Relaxed structures: ScSbSe3

Sheets with different numbers of (001) layers were taken from layered ScSbSe3, stacked as in the bulk. Indices refer to the conventional cell of the ordered crystal (P21/m). Each sheet stands free in vacuum, and its atoms and in-plane lattice relaxed.

A sheet of ScSbSe3 (P21/m), 1 layer, relaxed in HSE06+D3 (VASP):
10
Lattice="3.8813 0 0 0 6.9824 0 0 0 19.7152" pbc="T T F"
Se 2.911 0.627 6.647
Se 0.97 4.216 6.555
Sb 2.911 2.94 7.897
Sc 0.97 6.514 8.189
Se 2.911 5.437 9.769
Se 0.97 1.581 9.946
Sc 2.911 0.503 11.527
Sb 0.97 4.078 11.818
Se 0.97 6.39 13.068
Se 2.911 2.801 13.16

A sheet of ScSbSe3 (P21/m), 1 layer, relaxed in rVV10 (our DFT code):
10
Lattice="3.9496 0 0 0 7.073 0 0 0 19.7152" pbc="T T F"
Se 0.987 4.315 6.484
Se 2.962 0.592 6.602
Sb 2.962 2.988 7.848
Sc 0.987 6.601 8.161
Se 2.962 5.503 9.772
Se 0.987 1.605 9.943
Sc 2.962 0.507 11.554
Sb 0.987 4.12 11.868
Se 0.987 6.517 13.113
Se 2.962 2.793 13.231

A sheet of ScSbSe3 (P21/m), 1 layer, relaxed in r2SCAN+D3(BJ) (our DFT code):
10
Lattice="3.8849 0 0 0 6.9911 0 0 0 19.7152" pbc="T T F"
Se 0.971 4.239 6.548
Se 2.914 0.624 6.648
Sb 2.914 2.95 7.892
Sc 0.971 6.527 8.186
Se 2.914 5.445 9.768
Se 0.971 1.581 9.947
Sc 2.914 0.499 11.53
Sb 0.971 4.076 11.823
Se 0.971 6.402 13.067
Se 2.914 2.787 13.167

A sheet of ScSbSe3 (P21/m), 1 layer, relaxed in BEEF-vdW (VASP):
10
Lattice="3.9489 0 0 0 7.0971 0 0 0 19.7152" pbc="T T F"
Se 0.987 4.307 6.496
Se 2.962 0.621 6.61
Sb 2.962 2.996 7.854
Sc 0.987 6.636 8.167
Se 2.962 5.538 9.765
Se 0.987 1.595 9.95
Sc 2.962 0.497 11.548
Sb 0.987 4.137 11.861
Se 0.987 6.512 13.106
Se 2.962 2.826 13.219

A sheet of ScSbSe3 (P21/m), 2 layers, relaxed in HSE06+D3 (VASP):
20
Lattice="3.8801 0 0 0 6.9846 0 0 0 29.4063" pbc="T T F"
Se 0.97 4.221 6.484
Se 2.91 0.632 6.575
Sb 2.91 2.944 7.827
Sc 0.97 6.521 8.117
Se 2.91 5.443 9.696
Se 0.97 1.583 9.875
Sc 2.91 0.505 11.456
Sb 0.97 4.08 11.736
Se 0.97 6.391 12.992
Se 2.91 2.805 13.077
Se 0.97 4.25 16.329
Se 2.91 0.664 16.414
Sb 2.91 2.974 17.67
Sc 0.97 6.55 17.95
Se 2.91 5.472 19.532
Se 0.97 1.612 19.71
Sc 2.91 0.534 21.29
Sb 0.97 4.111 21.58
Se 0.97 6.422 22.831
Se 2.91 2.834 22.922

A sheet of ScSbSe3 (P21/m), 2 layers, relaxed in rVV10 (our DFT code):
20
Lattice="3.9505 0 0 0 7.0815 0 0 0 29.4063" pbc="T T F"
Se 0.988 4.325 6.483
Se 2.963 0.602 6.6
Sb 2.963 2.998 7.846
Sc 0.988 6.618 8.156
Se 2.963 5.518 9.766
Se 0.988 1.609 9.942
Sc 2.963 0.509 11.555
Sb 0.988 4.127 11.848
Se 0.988 6.522 13.11
Se 2.963 2.802 13.217
Se 0.988 4.351 16.19
Se 2.963 0.631 16.296
Sb 2.963 3.026 17.558
Sc 0.988 6.643 17.851
Se 2.963 5.544 19.465
Se 0.988 1.635 19.64
Sc 2.963 0.535 21.25
Sb 0.988 4.154 21.56
Se 0.988 6.551 22.807
Se 2.963 2.827 22.923

A sheet of ScSbSe3 (P21/m), 2 layers, relaxed in r2SCAN+D3(BJ) (our DFT code):
20
Lattice="3.8845 0 0 0 6.9934 0 0 0 29.4063" pbc="T T F"
Se 0.971 4.249 6.568
Se 2.913 0.636 6.666
Sb 2.913 2.961 7.913
Sc 0.971 6.54 8.201
Se 2.913 5.46 9.784
Se 0.971 1.59 9.965
Sc 2.913 0.509 11.551
Sb 0.971 4.087 11.825
Se 0.971 6.41 13.081
Se 2.913 2.801 13.17
Se 0.971 4.263 16.236
Se 2.913 0.653 16.325
Sb 2.913 2.977 17.581
Sc 0.971 6.554 17.856
Se 2.913 5.474 19.441
Se 0.971 1.604 19.622
Sc 2.913 0.523 21.205
Sb 0.971 4.103 21.494
Se 0.971 6.427 22.741
Se 2.913 2.815 22.838

A sheet of ScSbSe3 (P21/m), 2 layers, relaxed in BEEF-vdW (VASP):
20
Lattice="3.95 0 0 0 7.1022 0 0 0 29.4063" pbc="T T F"
Se 0.987 4.305 6.265
Se 2.962 0.618 6.378
Sb 2.962 2.994 7.621
Sc 0.987 6.639 7.936
Se 2.962 5.539 9.532
Se 0.987 1.591 9.718
Sc 2.962 0.493 11.318
Sb 0.987 4.135 11.619
Se 0.987 6.51 12.871
Se 2.962 2.825 12.977
Se 0.987 4.349 16.429
Se 2.962 0.664 16.535
Sb 2.962 3.038 17.787
Sc 0.987 6.68 18.088
Se 2.962 5.582 19.688
Se 0.987 1.634 19.874
Sc 2.962 0.535 21.47
Sb 0.987 4.179 21.785
Se 0.987 6.555 23.028
Se 2.962 2.868 23.141
